Relaxed structures: HfZr3N4

In HfZr3N4, a fraction x of the N atoms was replaced by C. Every composition used one cell of 16 atoms with 8 of these sites, and the atoms and the lattice relaxed.

HfZr3N4 (Fmmm), relaxed in PBE (Quantum ESPRESSO):
{"group": "Fmmm", "cell": {"a": 6.479, "b": 6.485, "c": 9.154}, "sites": [["Hf", "4a", 0, 0, 0], ["N", "8e", 0.25, 0.25, 0], ["N", "8i", 0, 0, 0.2459], ["Zr", "4b", 0, 0, 0.5], ["Zr", "8f", 0.25, 0.25, 0.25]]}

HfZr3C2N2 (C2), relaxed in PBE (Quantum ESPRESSO):
{"group": "C2", "cell": {"a": 6.549, "b": 9.313, "c": 4.631, "beta": 134.99}, "sites": [["C", "2a", 0, 0.7518, 0], ["C", "2b", 0, 0.0005, 0.5], ["Hf", "2a", 0, 0.9979, 0], ["N", "2a", 0, 0.2469, 0], ["N", "2b", 0, 0.5006, 0.5], ["Zr", "2a", 0, 0.5023, 0], ["Zr", "2b", 0, 0.2475, 0.5], ["Zr", "2b", 0, 0.7524, 0.5]]}

HfZr3C3N (C2/m), relaxed in PBE (Quantum ESPRESSO):
{"group": "C2/m", "cell": {"a": 6.595, "b": 9.339, "c": 4.665, "beta": 134.98}, "sites": [["C", "2c", 0, 0, 0.5], ["C", "4g", 0, 0.2485, 0], ["Hf", "2a", 0, 0, 0], ["N", "2d", 0, 0.5, 0.5], ["Zr", "2b", 0, 0.5, 0], ["Zr", "4h", 0, 0.2495, 0.5]]}

HfZr3C4 (I4/mmm), relaxed in PBE (Quantum ESPRESSO):
{"group": "I4/mmm", "cell": {"a": 4.693, "c": 9.39}, "sites": [["C", "4c", 0, 0.5, 0], ["C", "4e", 0, 0, 0.2487], ["Hf", "2a", 0, 0, 0], ["Zr", "2b", 0, 0, 0.5], ["Zr", "4d", 0, 0.5, 0.25]]}
